Computed properties of Ti2NBr (P-6m2)

The starting structure is that of TiS (P6_3/mmc), with S replaced by equal parts of N and Br in one ordered arrangement.

Method
Quantum ESPRESSO relaxed the cell in PBE, with GBRV 1.5 ultrasoft PBE pseudopotentials, cutoffs of 40 Ry for the orbitals and 320 Ry for the density, and Gaussian smearing of 0.1 eV. A copy was also relaxed with the machine-learned potential MACE-MPA-0.

Computing times, on virtual CPUs of a shared server
Method | k-points | One run
PBE (Quantum ESPRESSO) | 13×13×5 | 71 s on 1 CPU
MACE-MPA-0 | n/a | under 1 s on 1 CPU
One run is the wall time to compute the 4-atom cell from scratch, at fixed geometry with those k-points, plus any analysis of its bands, orbitals and charges, which differs between methods.

The density of states is a broadened average over interpolated bands, and can be 20% or more from the value at the Fermi level itself. The formation energy's elemental references include the Br2 molecule. The Fermi velocity is from interpolated bands, which at times puts it 10 to 20% too low.

Structure
data_Ti2NBr
_symmetry_space_group_name_H-M 'P-6m2'
_symmetry_Int_Tables_number 187
_cell_length_a 3.084
_cell_length_b 3.084
_cell_length_c 6.681
_cell_angle_alpha 90
_cell_angle_beta 90
_cell_angle_gamma 120
loop_
_atom_site_label
_atom_site_fract_x
_atom_site_fract_y
_atom_site_fract_z
N1 0 0 0
Ti1 0.6667 0.3333 0.1922
Br1 0.3333 0.6667 0.5

Properties
Property | PBE | MACE-MPA-0
Formation energy (eV/atom) | −0.810 | −0.856
Volume per atom (Å³) | 13.75 | 13.87
Bulk modulus (GPa) | 126 | n/a
Density of states at E_F (states/eV per atom) | 0.64 | n/a
Shear modulus (GPa) | 87 | n/a
Debye temperature from elasticity (K) | 535 | n/a
Highest phonon at Γ (cm⁻¹) | 397 | 297
Mean Fermi velocity (10⁵ m/s) | 2.5 | n/a

It has no band gap in PBE, and the states at the Fermi level are mainly Ti d.

Stability
At 0 K, PBE finds no imaginary vibration at the zone centre, though MACE-MPA-0 finds it unstable against strain.